Relaxed structures: HfCl4

One point defect at a time was put into HfCl4: Cl vacancy (2-fold site); Hf vacancy. The perfect cell has 30 atoms. Its lattice was held, and the atoms relaxed.

HfCl4 (P-1), relaxed in LDA (SIESTA):
{"group": "P-1", "cell": {"a": 5.919, "b": 5.975, "c": 6.943, "alpha": 90.0, "beta": 90.0, "gamma": 108.96}, "sites": [["Cl", "2i", 0.0027, 0.2343, 0.122], ["Cl", "2i", 0.0065, 0.2598, 0.614], ["Cl", "2i", 0.4935, 0.7402, 0.6139], ["Cl", "2i", 0.4973, 0.7655, 0.122], ["Hf", "2i", 0.2499, 0.4999, 0.3281]]}

A neutral Cl vacancy (2-fold site) in HfCl4 (P-1), 30-atom cell, spin-polarized, relaxed in LDA (SIESTA):
29
Lattice="-1.8633 6.9433 5.6176 -5.9749 -6.9433 0.0637 4.1116 -6.9433 5.5539" pbc="T T T"
Cl -4.713 -5.949 0.318
Hf -3.348 -4.546 1.507
Cl 0.615 -4.305 2.801
Cl -2.367 -2.582 2.792
Cl 0.466 -0.874 2.788
Cl -2.254 0.913 2.823
Cl -2.383 -6.048 2.92
Hf -4.328 -2.312 4.21
Hf 1.585 -2.312 4.155
Cl 2.706 -7.769 5.538
Cl -3.424 -4.31 5.511
Cl 2.563 -4.266 5.522
Cl -3.271 -7.816 5.589
Cl -6.3 -2.806 5.559
Cl -0.338 -2.706 5.611
Cl -3.281 -0.81 5.562
Cl -0.447 0.761 5.629
Cl -3.374 2.714 5.602
Cl -0.346 -9.595 5.688
Cl -0.469 -6.111 5.68
Hf -5.313 -4.704 7.028
Hf 0.665 -4.644 7.013
Cl -4.356 -2.687 8.341
Cl 1.588 -2.633 8.324
Cl -1.46 -7.97 8.353
Cl -4.141 -6.088 8.412
Cl -1.452 -0.856 8.437
Cl -1.253 -4.289 8.487
Hf -0.317 -2.271 9.827

A neutral Hf vacancy in HfCl4 (P-1), 30-atom cell, relaxed in LDA (SIESTA):
29
Lattice="-1.8633 6.9433 5.6176 -5.9749 -6.9433 0.0637 4.1116 -6.9433 5.5539" pbc="T T T"
Hf -3.534 -4.524 1.43
Cl 0.57 -4.106 2.642
Cl -2.631 -2.398 2.629
Cl -2.345 -5.951 2.765
Cl -5.444 -4.053 2.83
Cl 0.473 -0.718 2.793
Cl -2.328 0.942 2.793
Hf 1.547 -2.249 4.104
Cl -4.413 -2.175 4.206
Cl 2.508 -4.264 5.446
Cl -3.391 -0.806 5.428
Cl -0.406 -9.581 5.504
Cl 2.667 -7.794 5.548
Cl -0.387 -2.697 5.539
Cl -3.292 -7.838 5.615
Cl -0.473 -6.164 5.638
Cl -0.577 0.891 5.628
Cl -3.454 2.786 5.603
Cl -3.315 -4.5 5.706
Cl -6.205 -2.568 5.651
Cl -6.456 0.921 5.678
Hf 0.622 -4.64 6.927
Hf -5.218 -4.687 6.99
Cl 1.592 -2.625 8.272
Cl -1.472 -0.803 8.349
Cl -1.27 -4.243 8.416
Cl -4.347 -2.666 8.364
Cl -4.326 -6.135 8.517
Hf -0.323 -2.225 9.717
